Crystal record: ZnGeSi2O7 (C2)

This crystal was built from ZnSnSi2O7 (C2; itself made from In2Si2O7 by substitution) by replacing Sn by Ge.

The geometry is from PBEsol (our DFT code, 420 eV cutoff) under symmetry constraints. Single-point runs followed with the hybrid HSE06 (VASP) and mBJ (VASP). Values from the machine-learned potential MACE-MPA-0 follow a separate relaxation.

Computing times, on virtual CPUs of a shared Intel Xeon (Granite Rapids) server
Method | k-points | One run
PBEsol (our DFT code) | 6×6×6 | 95 s on 1 CPU
mBJ (VASP) | 6×6×6 | not given
HSE06 (VASP) | 3×3×3 | not given
MACE-MPA-0 | n/a | under 1 s on 1 CPU
One run is the wall time to compute the 11-atom cell from scratch, at fixed geometry with those k-points, plus any analysis of its bands, orbitals and charges, which differs between methods.

The crystal is monoclinic (C2). Its primitive cell in extended XYZ format, in Å:
11
Lattice="3.2171 -3.9788 -0.0486 3.2171 3.9788 -0.0486 -1.0808 0 4.4573" pbc="T T T"
O 1.327 2.591 3.301
O 4.026 2.591 1.059
O 1.459 1.214 0.748
O 3.894 1.214 3.612
O 2.677 -3.313 2.18
O 3.592 -0.076 1.153
O 1.762 -0.076 3.207
Si 0.914 0.061 1.803
Si 4.439 0.061 2.557
Zn 3.217 -1.662 -0.049
Ge 3.217 1.375 -0.049

Zn has 4 O at 1.98 to 2.02 Å; Si has 4 O at 1.61 to 1.66 Å; Ge has 6 O at 1.83 to 1.94 Å.

Band gap (eV): PBEsol gives 3.59, HSE06 gives 5.65, mBJ gives 5.34
Formation energy (eV/atom): PBEsol gives −2.253, MACE-MPA-0 gives −2.334
Volume per atom (Å³): PBEsol gives 10.34, MACE-MPA-0 gives 10.73
Harmonic-mean electron mass (m_e): PBEsol gives 0.379, mBJ gives 0.456
Highest TO phonon at Γ (cm⁻¹): PBEsol gives 1044, MACE-MPA-0 gives 1045

In PBEsol the gap is direct; the valence edge is mainly O p; the conduction edge is mainly O s, Ge s and Zn s.

At 0 K, PBEsol finds a vibration that is very soft or unstable.